Orthorhombic TlSbHf2O6 from first principles

TlSbHf2O6 was derived from TlSbTi2O6 (Amm2; itself made from PbZrO3 by substitution) by replacing Ti by Hf.

PBEsol: plane-wave DFT (VASP), gave the structure
mBJ: DFT with a model potential (VASP), at the PBEsol geometry
MACE-MPA-0: machine-learned potential, relaxed for itself

Computing times, on virtual CPUs of a shared server
Method | k-points | One run
PBEsol (VASP) | 3×6×6 | 76 s on 1 CPU
mBJ (VASP) | 3×6×6 | 2.7 min on 1 CPU
MACE-MPA-0 | n/a | under 1 s on 1 CPU
One run is the wall time to compute the 10-atom cell from scratch, at fixed geometry with those k-points, plus any analysis of its bands, orbitals and charges, which differs between methods.

A machine-learned potential finds that this structure, once disturbed, distorts and gains at least 15 meV per atom. Spin-orbit coupling is left out of the properties listed below, though the crystal holds Sb and Tl.

{"space_group": "Amm2 (No. 38)", "abc_angstrom": [8.182, 5.755, 5.926], "angles": [90, 90, 90], "sites": [["O", "8f", 0.2816, 0.2692, 0.2972], ["O", "2a", 0, 0, 0.5362], ["O", "2b", 0.5, 0, 0.5631], ["Hf", "4c", 0.2469, 0, 0.5094], ["Sb", "2b", 0.5, 0, 0.9048], ["Tl", "2a", 0, 0, 0.0023]]}

Sb has 5 O at 2.02 to 2.32 Å.

Property | Method and value
Band gap (eV) | PBEsol gives 2.59, mBJ gives 3.58
Formation energy (eV/atom) | PBEsol gives −2.575, MACE-MPA-0 gives −2.628
Volume per atom (Å³) | PBEsol gives 13.95, MACE-MPA-0 gives 14.63
Harmonic-mean electron mass (m_e) | PBEsol gives 0.356, mBJ gives 0.432
Harmonic-mean hole mass (m_e) | PBEsol gives 0.70, mBJ gives 0.81

In PBEsol the gap is direct; the valence edge is mainly O p and Tl s; the conduction edge is mainly Tl p and Sb p.

At 0 K, MACE-MPA-0 finds it unstable, with imaginary vibration at the zone centre (down to 53i cm⁻¹).